Relaxed structures: Cu3AgBr4

Biaxial strain was applied to Cu3AgBr4 in the (001) plane. Positive strain is tensile. Indices refer to the conventional cell of the ordered crystal (P-43m). The atoms and the rest of the lattice relaxed, so that the only stress is the imposed one.

Cu3AgBr4 (P-43m), relaxed in PBE (GPAW):
{"group": "P-43m", "cell": {"a": 5.886}, "sites": [["Ag", "1b", 0.5, 0.5, 0.5], ["Br", "4e", 0.2347, 0.2347, 0.2347], ["Cu", "3d", 0, 0, 0.5]]}

Cu3AgBr4 (P-43m), -2% biaxial strain in the (001) plane, relaxed in PBE (GPAW):
{"group": "P-42m", "cell": {"a": 5.768, "c": 6.067}, "sites": [["Ag", "1d", 0.5, 0.5, 0], ["Br", "4n", 0.2346, 0.2346, 0.7349], ["Cu", "1a", 0, 0, 0], ["Cu", "2f", 0, 0.5, 0.5]]}

Cu3AgBr4 (P-43m), -1% biaxial strain in the (001) plane, relaxed in PBE (GPAW):
{"group": "P-42m", "cell": {"a": 5.827, "c": 5.977}, "sites": [["Ag", "1d", 0.5, 0.5, 0], ["Br", "4n", 0.2346, 0.2346, 0.7348], ["Cu", "1a", 0, 0, 0], ["Cu", "2f", 0, 0.5, 0.5]]}

Cu3AgBr4 (P-43m), +1% biaxial strain in the (001) plane, relaxed in PBE (GPAW):
{"group": "P-42m", "cell": {"a": 5.945, "c": 5.795}, "sites": [["Ag", "1d", 0.5, 0.5, 0], ["Br", "4n", 0.2347, 0.2347, 0.7346], ["Cu", "1a", 0, 0, 0], ["Cu", "2f", 0, 0.5, 0.5]]}

Cu3AgBr4 (P-43m), +2% biaxial strain in the (001) plane, relaxed in PBE (GPAW):
{"group": "P-42m", "cell": {"a": 6.004, "c": 5.703}, "sites": [["Ag", "1d", 0.5, 0.5, 0], ["Br", "4n", 0.2348, 0.2348, 0.7345], ["Cu", "1a", 0, 0, 0], ["Cu", "2f", 0, 0.5, 0.5]]}

Cu3AgBr4 (P-43m), +2% biaxial strain in the (001) plane, other dimensions held, relaxed in PBE (GPAW):
{"group": "P-42m", "cell": {"a": 6.004, "c": 5.886}, "sites": [["Ag", "1d", 0.5, 0.5, 0], ["Br", "4n", 0.2346, 0.2346, 0.7346], ["Cu", "1a", 0, 0, 0], ["Cu", "2f", 0, 0.5, 0.5]]}
